Relaxed structures: Ru6Ge2Si

In Ru6Ge2Si, a fraction x of the Ru atoms was replaced by Co. Every composition used one cell of 9 atoms with 6 of these sites, and the atoms and the lattice relaxed.

Ru6Ge2Si (P-62m), relaxed in r2SCAN (our DFT code):
{"group": "P-62m", "cell": {"a": 7.096, "c": 2.787}, "sites": [["Ge", "2c", "1/3", "2/3", 0], ["Ru", "3f", 0, 0.2913, 0], ["Ru", "3g", 0, 0.6368, 0.5], ["Si", "1b", 0, 0, 0.5]]}

Ru6Ge2Si (P-62m), relaxed in optPBE-vdW (VASP):
{"group": "P-62m", "cell": {"a": 7.173, "c": 2.82}, "sites": [["Ge", "2c", "1/3", "2/3", 0], ["Ru", "3f", 0, 0.2921, 0], ["Ru", "3g", 0, 0.6376, 0.5], ["Si", "1b", 0, 0, 0.5]]}

Ru6Ge2Si (P-62m), relaxed in r2SCAN+rVV10 (our DFT code):
{"group": "P-62m", "cell": {"a": 7.079, "c": 2.778}, "sites": [["Ge", "2c", "1/3", "2/3", 0], ["Ru", "3f", 0, 0.291, 0], ["Ru", "3g", 0, 0.636, 0.5], ["Si", "1b", 0, 0, 0.5]]}

Ru6Ge2Si (P-62m), relaxed in HSE06 (our DFT code):
{"group": "P-62m", "cell": {"a": 7.058, "c": 2.772}, "sites": [["Ge", "2c", "1/3", "2/3", 0], ["Ru", "3f", 0, 0.2887, 0], ["Ru", "3g", 0, 0.6353, 0.5], ["Si", "1b", 0, 0, 0.5]]}

Ru6Ge2Si (P-62m), relaxed in HISS (our DFT code):
{"group": "P-62m", "cell": {"a": 7.025, "c": 2.759}, "sites": [["Ge", "2c", "1/3", "2/3", 0], ["Ru", "3f", 0, 0.2875, 0], ["Ru", "3g", 0, 0.6345, 0.5], ["Si", "1b", 0, 0, 0.5]]}

Co2Ru4Ge2Si (Amm2), spin-polarized, relaxed in PBEsol (our DFT code) (doubtful: the cells may differ in a second way, such as a distortion that only some of them made, so their differences needn't come from the stated change):
{"group": "Amm2", "cell": {"a": 2.802, "b": 12.119, "c": 6.803}, "sites": [["Co", "4e", 0.5, 0.188, 0.8104], ["Ge", "4d", 0, 0.1627, 0.4975], ["Ru", "2a", 0, 0, 0.736], ["Ru", "2b", 0.5, 0, 0.3732], ["Ru", "4d", 0, 0.1497, 0.1296], ["Si", "2b", 0.5, 0, 0.016]]}

Co2Ru4Ge2Si (Amm2), spin-polarized, relaxed in optPBE-vdW (VASP) (doubtful: the cells may differ in a second way, such as a distortion that only some of them made, so their differences needn't come from the stated change):
{"group": "Amm2", "cell": {"a": 2.868, "b": 12.309, "c": 6.862}, "sites": [["Co", "4e", 0.5, 0.1897, 0.1919], ["Ge", "4d", 0, 0.1617, 0.5039], ["Ru", "2a", 0, 0, 0.2572], ["Ru", "2b", 0.5, 0, 0.6233], ["Ru", "4d", 0, 0.1496, 0.8742], ["Si", "2b", 0.5, 0, 0.9796]]}

Co2Ru4Ge2Si (Amm2), spin-polarized, relaxed in r2SCAN+rVV10 (our DFT code):
{"group": "Amm2", "cell": {"a": 2.872, "b": 11.958, "c": 6.858}, "sites": [["Co", "4e", 0.5, 0.1908, 0.8107], ["Ge", "4d", 0, 0.1601, 0.4921], ["Ru", "2a", 0, 0, 0.7443], ["Ru", "2b", 0.5, 0, 0.3785], ["Ru", "4d", 0, 0.1509, 0.1255], ["Si", "2b", 0.5, 0, 0.0206]]}

Co2Ru4Ge2Si (Amm2), spin-polarized, relaxed in HISS (our DFT code) (doubtful: the cells may differ in a second way, such as a distortion that only some of them made, so their differences needn't come from the stated change):
{"group": "Amm2", "cell": {"a": 2.968, "b": 11.63, "c": 6.924}, "sites": [["Co", "4e", 0.5, 0.1931, 0.8111], ["Ge", "4d", 0, 0.1568, 0.4899], ["Ru", "2a", 0, 0, 0.7517], ["Ru", "2b", 0.5, 0, 0.3795], ["Ru", "4d", 0, 0.149, 0.1232], ["Si", "2b", 0.5, 0, 0.0207]]}

Co3Ru3Ge2Si (P-62m), spin-polarized, relaxed in PBEsol (our DFT code):
{"group": "P-62m", "cell": {"a": 6.798, "c": 2.812}, "sites": [["Co", "3g", 0, 0.6265, 0.5], ["Ge", "2c", "1/3", "2/3", 0], ["Ru", "3f", 0, 0.2831, 0], ["Si", "1b", 0, 0, 0.5]]}

Co3Ru3Ge2Si (P-62m), spin-polarized, relaxed in optPBE-vdW (VASP):
{"group": "P-62m", "cell": {"a": 6.869, "c": 2.895}, "sites": [["Co", "3g", 0, 0.623, 0.5], ["Ge", "2c", "1/3", "2/3", 0], ["Ru", "3f", 0, 0.2798, 0], ["Si", "1b", 0, 0, 0.5]]}

Co3Ru3Ge2Si (P-62m), spin-polarized, relaxed in r2SCAN+rVV10 (our DFT code):
{"group": "P-62m", "cell": {"a": 6.76, "c": 2.905}, "sites": [["Co", "3g", 0, 0.6191, 0.5], ["Ge", "2c", "1/3", "2/3", 0], ["Ru", "3f", 0, 0.278, 0], ["Si", "1b", 0, 0, 0.5]]}

Co3Ru3Ge2Si (P-62m), spin-polarized, relaxed in HSE06 (our DFT code) (doubtful: it relaxed to a cell whose proportions differ from the given one's by over 8%):
{"group": "P-62m", "cell": {"a": 6.671, "c": 3.148}, "sites": [["Co", "3g", 0, 0.6045, 0.5], ["Ge", "2c", "1/3", "2/3", 0], ["Ru", "3f", 0, 0.2717, 0], ["Si", "1b", 0, 0, 0.5]]}

Co5RuGe2Si (Amm2), spin-polarized, relaxed in PBEsol (our DFT code):
{"group": "Amm2", "cell": {"a": 2.704, "b": 11.556, "c": 6.642}, "sites": [["Co", "2b", 0.5, 0, 0.363], ["Co", "4d", 0, 0.1463, 0.138], ["Co", "4e", 0.5, 0.1884, 0.8169], ["Ge", "4d", 0, 0.1665, 0.4933], ["Ru", "2a", 0, 0, 0.7226], ["Si", "2b", 0.5, 0, 0.0181]]}

Co5RuGe2Si (Amm2), spin-polarized, relaxed in optPBE-vdW (VASP):
{"group": "Amm2", "cell": {"a": 2.783, "b": 11.709, "c": 6.706}, "sites": [["Co", "2b", 0.5, 0, 0.3638], ["Co", "4d", 0, 0.1458, 0.1346], ["Co", "4e", 0.5, 0.1909, 0.8164], ["Ge", "4d", 0, 0.1647, 0.4935], ["Ru", "2a", 0, 0, 0.7284], ["Si", "2b", 0.5, 0, 0.0189]]}

Co5RuGe2Si (Amm2), spin-polarized, relaxed in r2SCAN+rVV10 (our DFT code):
{"group": "Amm2", "cell": {"a": 2.797, "b": 11.556, "c": 6.588}, "sites": [["Co", "2b", 0.5, 0, 0.3624], ["Co", "4d", 0, 0.1461, 0.1305], ["Co", "4e", 0.5, 0.1975, 0.8166], ["Ge", "4d", 0, 0.161, 0.4954], ["Ru", "2a", 0, 0, 0.7347], ["Si", "2b", 0.5, 0, 0.018]]}

Co5RuGe2Si (Amm2), spin-polarized, relaxed in HSE06 (our DFT code) (doubtful: it relaxed to a cell whose proportions differ from the given one's by over 8%):
{"group": "Amm2", "cell": {"a": 3.018, "b": 11.479, "c": 6.645}, "sites": [["Co", "2b", 0.5, 0, 0.3584], ["Co", "4d", 0, 0.1415, 0.1306], ["Co", "4e", 0.5, 0.2144, 0.8126], ["Ge", "4d", 0, 0.1596, 0.5085], ["Ru", "2a", 0, 0, 0.7382], ["Si", "2b", 0.5, 0, 0.0001]]}

Co5RuGe2Si (Amm2), spin-polarized, relaxed in HISS (our DFT code):
{"group": "Amm2", "cell": {"a": 2.991, "b": 11.696, "c": 6.64}, "sites": [["Co", "2b", 0.5, 0, 0.359], ["Co", "4d", 0, 0.1421, 0.1262], ["Co", "4e", 0.5, 0.216, 0.8147], ["Ge", "4d", 0, 0.1595, 0.5126], ["Ru", "2a", 0, 0, 0.736], ["Si", "2b", 0.5, 0, 0.9981]]}

Co6Ge2Si (P-62m), spin-polarized, relaxed in optPBE-vdW (VASP):
{"group": "P-62m", "cell": {"a": 6.658, "c": 2.721}, "sites": [["Co", "3f", 0, 0.2851, 0], ["Co", "3g", 0, 0.6324, 0.5], ["Ge", "2c", "1/3", "2/3", 0], ["Si", "1b", 0, 0, 0.5]]}

Co6Ge2Si (P-62m), spin-polarized, relaxed in r2SCAN+rVV10 (our DFT code):
{"group": "P-62m", "cell": {"a": 6.579, "c": 2.693}, "sites": [["Co", "3f", 0, 0.286, 0], ["Co", "3g", 0, 0.6325, 0.5], ["Ge", "2c", "1/3", "2/3", 0], ["Si", "1b", 0, 0, 0.5]]}
